Relaxed structures: Hf3Zr2C2N3

One point defect at a time was put into Hf3Zr2C2N3: N-on-C antisite (next to 6 Hf); Zr vacancy (next to 6 N); Zr vacancy (next to 3 C and 3 N). The perfect cell has 30 atoms. Its lattice was held, and the atoms relaxed.

Hf3Zr2C2N3 (Cm), relaxed in r2SCAN:
{"group": "Cm", "cell": {"a": 5.635, "b": 3.253, "c": 13.405, "beta": 98.05}, "sites": [["C", "2a", 0.1012, 0, 0.3034], ["C", "2a", 0.3999, 0.5, 0.6997], ["Hf", "2a", 0.0995, 0.5, 0.7986], ["Hf", "2a", 0.2008, 0, 0.6028], ["Hf", "2a", 0.2996, 0.5, 0.3984], ["N", "2a", 0.0004, 0.5, 0.5013], ["N", "2a", 0.1988, 0.5, 0.096], ["N", "2a", 0.2997, 0, 0.8995], ["Zr", "2a", 0.4002, 0, 0.2006], ["Zr", "2a", 0.4998, 0.5, 0.9997]]}

Hf3Zr2C2N3 (Cm), relaxed in PBEsol:
{"group": "Cm", "cell": {"a": 5.598, "b": 3.232, "c": 13.311, "beta": 98.06}, "sites": [["C", "2a", 0.1001, 0, 0.3002], ["C", "2a", 0.399, 0.5, 0.6972], ["Hf", "2a", 0.2002, 0, 0.6012], ["Hf", "2a", 0.2993, 0.5, 0.3976], ["Hf", "2a", 0.4003, 0, 0.2009], ["N", "2a", 0.2002, 0.5, 0.1004], ["N", "2a", 0.301, 0, 0.9034], ["N", "2a", 0.4997, 0, 0.4989], ["Zr", "2a", 0.0002, 0, 0.0004], ["Zr", "2a", 0.0999, 0.5, 0.7999]]}

A neutral N-on-C antisite (next to 6 Hf) in Hf3Zr2C2N3 (Cm), 30-atom cell, relaxed in r2SCAN:
30
Lattice="0 -5.6349 0 -4.8799 2.8174 0 1.6266 -0.9391 -13.2731" pbc="T T T"
Zr -0.001 -3.757 -13.267
Zr -1.626 -0.938 -13.267
Zr -3.253 1.878 -13.244
N -1.623 -2.815 -11.916
N -3.253 -0.005 -11.916
N -0.003 0.002 -11.917
Hf -3.254 -1.854 -10.605
Hf -0.022 -1.89 -10.605
Hf -1.605 0.927 -10.605
C 0 -3.757 -9.286
C -1.627 -0.939 -9.286
N -3.253 1.878 -9.284
Hf -1.604 -2.805 -7.999
Hf -3.252 -0.026 -7.999
Hf -0.022 0.013 -7.998
N -3.253 -1.874 -6.675
N -0.004 -1.881 -6.675
N -1.624 0.938 -6.674
Hf 0 -3.757 -5.288
Hf -1.627 -0.939 -5.288
Hf -3.254 1.879 -5.304
C -1.627 -2.817 -4.03
C -3.253 0 -4.03
C 0 0 -4.031
Zr -3.254 -1.88 -2.664
Zr 0.001 -1.877 -2.664
Zr -1.627 0.939 -2.664
N 0 -3.759 -1.275
N -1.625 -0.938 -1.275
N -3.255 1.879 -1.276

A neutral N-on-C antisite (next to 6 Hf) in Hf3Zr2C2N3 (Cm), 30-atom cell, relaxed in PBEsol:
30
Lattice="0 -5.5982 0 -4.8482 2.7991 0 1.6161 -0.933 -13.179" pbc="T T T"
Zr -0.001 -3.733 -13.171
Zr -1.616 -0.932 -13.171
Zr -3.232 1.866 -13.154
N -1.612 -2.797 -11.835
N -3.232 -0.005 -11.835
N -0.003 0.002 -11.836
Hf -0.016 -1.874 -10.535
Hf -3.233 -1.848 -10.535
Hf -1.601 0.924 -10.535
C 0 -3.732 -9.222
C -1.616 -0.933 -9.222
N -3.232 1.866 -9.221
Hf -1.599 -2.79 -7.937
Hf -3.231 -0.02 -7.937
Hf -0.017 0.01 -7.936
N -3.232 -1.861 -6.622
N -0.004 -1.869 -6.622
N -1.613 0.931 -6.621
Hf 0 -3.732 -5.258
Hf -1.616 -0.933 -5.258
Hf -3.232 1.866 -5.271
C -1.616 -2.799 -3.993
C -3.232 0 -3.993
C 0 0 -3.994
Zr -3.232 -1.867 -2.639
Zr 0.001 -1.865 -2.639
Zr -1.616 0.933 -2.639
N 0 -3.734 -1.274
N -1.614 -0.932 -1.274
N -3.234 1.867 -1.275

A neutral Zr vacancy (next to 6 N) in Hf3Zr2C2N3 (Cm), 30-atom cell, relaxed in r2SCAN:
29
Lattice="0 -5.6349 0 -4.8799 2.8174 0 1.6266 -0.9391 -13.2731" pbc="T T T"
N -1.522 -2.757 -11.894
N -3.253 -0.121 -11.894
N -0.104 0.06 -11.894
Hf -3.254 -1.912 -10.638
Hf 0.029 -1.861 -10.638
Hf -1.655 0.956 -10.637
C 0 -3.756 -9.294
C -1.627 -0.939 -9.294
C -3.253 1.878 -9.294
Hf -1.62 -2.814 -7.999
Hf -3.253 -0.008 -7.999
Hf -0.006 0.004 -7.998
N -3.255 -1.881 -6.652
N 0.002 -1.875 -6.652
N -1.626 0.939 -6.652
Hf 0 -3.75 -5.287
Hf -1.632 -0.942 -5.287
Hf -3.248 1.875 -5.289
C -1.626 -2.817 -4.007
C -3.253 0 -4.007
C 0 0 -4.017
Zr -3.282 -1.896 -2.636
Zr 0 -1.844 -2.636
Zr -1.597 0.922 -2.636
N 0 -3.624 -1.32
N -1.741 -1.005 -1.32
N -3.14 1.813 -1.319
Zr -1.627 -2.818 0
Zr -3.253 0 0

A neutral Zr vacancy (next to 6 N) in Hf3Zr2C2N3 (Cm), 30-atom cell, relaxed in PBEsol:
29
Lattice="0 -5.5982 0 -4.8482 2.7991 0 1.6161 -0.933 -13.179" pbc="T T T"
Zr 0 -3.732 -13.177
Zr -1.616 -0.933 -13.177
N -1.524 -2.746 -11.818
N -3.232 -0.106 -11.818
N -0.092 0.053 -11.818
Hf -3.233 -1.9 -10.566
Hf 0.029 -1.849 -10.566
Hf -1.645 0.95 -10.566
C 0 -3.732 -9.232
C -1.616 -0.933 -9.232
C -3.232 1.866 -9.228
Hf -1.61 -2.795 -7.938
Hf -3.232 -0.008 -7.938
Hf -0.007 0.004 -7.937
N -3.235 -1.87 -6.603
N 0.002 -1.862 -6.603
N -1.616 0.933 -6.603
Hf 0 -3.726 -5.254
Hf -1.622 -0.936 -5.254
Hf -3.227 1.863 -5.256
C -1.616 -2.799 -3.972
C -3.232 0 -3.972
C 0 0 -3.982
Zr -3.261 -1.883 -2.612
Zr 0 -1.832 -2.612
Zr -1.586 0.916 -2.612
N 0 -3.616 -1.312
N -1.716 -0.991 -1.312
N -3.133 1.809 -1.311

A neutral Zr vacancy (next to 3 C and 3 N) in Hf3Zr2C2N3 (Cm), 30-atom cell, relaxed in r2SCAN:
29
Lattice="0 -5.6349 0 -4.8799 2.8174 0 1.6266 -0.9391 -13.2731" pbc="T T T"
N -1.626 -2.818 -11.957
N -3.253 0 -11.957
N 0 0 -11.935
Hf -3.253 -1.878 -10.597
Hf 0 -1.879 -10.597
Hf -1.627 0.939 -10.593
C -0.002 -3.76 -9.293
C -1.624 -0.936 -9.293
C -3.254 1.879 -9.293
Hf -1.626 -2.807 -7.994
Hf -3.262 -0.006 -7.994
Hf 0.009 -0.005 -7.989
N -3.254 -1.878 -6.67
N 0 -1.878 -6.67
N -1.627 0.939 -6.638
Hf -0.035 -3.776 -5.264
Hf -1.627 -0.899 -5.264
Hf -3.219 1.859 -5.265
C -1.626 -2.73 -4.055
C -3.329 -0.044 -4.055
C 0.075 -0.043 -4.054
Zr -3.253 -1.878 -2.705
Zr 0 -1.879 -2.705
N 0.084 -3.708 -1.191
N -1.627 -1.037 -1.191
N -3.337 1.926 -1.192
Zr -1.626 -2.862 -0.04
Zr -3.214 0.022 -0.04
Zr -0.038 0.022 -0.039

A neutral Zr vacancy (next to 3 C and 3 N) in Hf3Zr2C2N3 (Cm), 30-atom cell, relaxed in PBEsol:
29
Lattice="0 -5.5982 0 -4.8482 2.7991 0 1.6161 -0.933 -13.179" pbc="T T T"
N -1.616 -2.8 -11.875
N -3.232 0 -11.875
N 0 0 -11.85
Hf -3.232 -1.865 -10.531
Hf -0.001 -1.867 -10.531
Hf -1.616 0.933 -10.527
C -0.002 -3.736 -9.228
C -1.614 -0.93 -9.228
C -3.233 1.866 -9.228
Hf -1.616 -2.79 -7.931
Hf -3.24 -0.005 -7.931
Hf 0.008 -0.005 -7.927
N -3.232 -1.866 -6.617
N -0.001 -1.866 -6.617
N -1.617 0.933 -6.589
Hf -0.031 -3.749 -5.231
Hf -1.617 -0.898 -5.231
Hf -3.202 1.849 -5.231
C -1.616 -2.723 -4.015
C -3.298 -0.038 -4.015
C 0.065 -0.037 -4.014
Zr -3.232 -1.866 -2.673
Zr 0 -1.866 -2.673
N 0.077 -3.688 -1.196
N -1.616 -1.022 -1.196
N -3.308 1.91 -1.198
Zr -1.616 -2.845 -0.04
Zr -3.193 0.023 -0.04
Zr -0.038 0.022 -0.039
